NaAgO (Pmmm)

NaAgO was derived from Cu2O (Pn-3m) by replacing Cu by Ag, then making a 1 + 1 superlattice of Ag and Na (001) planes.

Method
VASP relaxed the cell in r2SCAN, with PBE PAW potentials (O, Na_pv, Ag), a 520 eV cutoff, Gaussian smearing of 0.02 eV. A copy was also relaxed with PBEsol (VASP) and the machine-learned potential MACE-MPA-0+D3(BJ).

Computing times, on virtual CPUs of a shared Intel Xeon server
Method | k-points | One run
r2SCAN (VASP) | 6×6×6 | not given
r2SCAN (GPAW) | 6×6×6 | 2.6 min on 6 CPUs
PBEsol (VASP) | 6×6×6 | not given
TPSS (VASP) | 6×6×6 | not given
MACE-MPA-0+D3(BJ) | n/a | under 1 s on 1 CPU
One run is the wall time to compute the 6-atom cell from scratch, at fixed geometry with those k-points, plus any analysis of its bands, orbitals and charges, which differs between methods.

An atom moved by 0.8 Å as the cell relaxed, so its bonds may not be those that it was built with. The cell's proportions changed by 70% as it relaxed. To within 0.02 Å, the relaxed crystal has the higher symmetry P4/mmm. In a test of crystals so near a higher symmetry, about one in twenty had stopped over 1 meV per atom short of its minimum.

Structure
The crystal is orthorhombic (Pmmm). Its 6-atom cell in fractional coordinates:
a, b, c = 5.29, 5.29, 3.355 Å; α, β, γ = 90°, 90°, 101.68°
O 0.5 0.5 0.25
O 0 0 0.25
Na 0.75 0.75 0.75
Na 0.25 0.25 0.75
Ag 0.25 0.75 0.25
Ag 0.75 0.25 0.25

Na has 4 O at 2.37 Å.

Properties
Formation energy (eV/atom): r2SCAN gives −0.855, PBEsol gives −0.728, MACE-MPA-0+D3(BJ) gives −0.836
Volume per atom (Å³): r2SCAN gives 15.32, PBEsol gives 15.38, MACE-MPA-0+D3(BJ) gives 15.45
Bulk modulus (GPa): MACE-MPA-0+D3(BJ) gives 48

It has no band gap in r2SCAN.

Stability
At 0 K, PBEsol finds no imaginary vibration at the zone centre, though MACE-MPA-0+D3(BJ) finds a vibration that is very soft or unstable.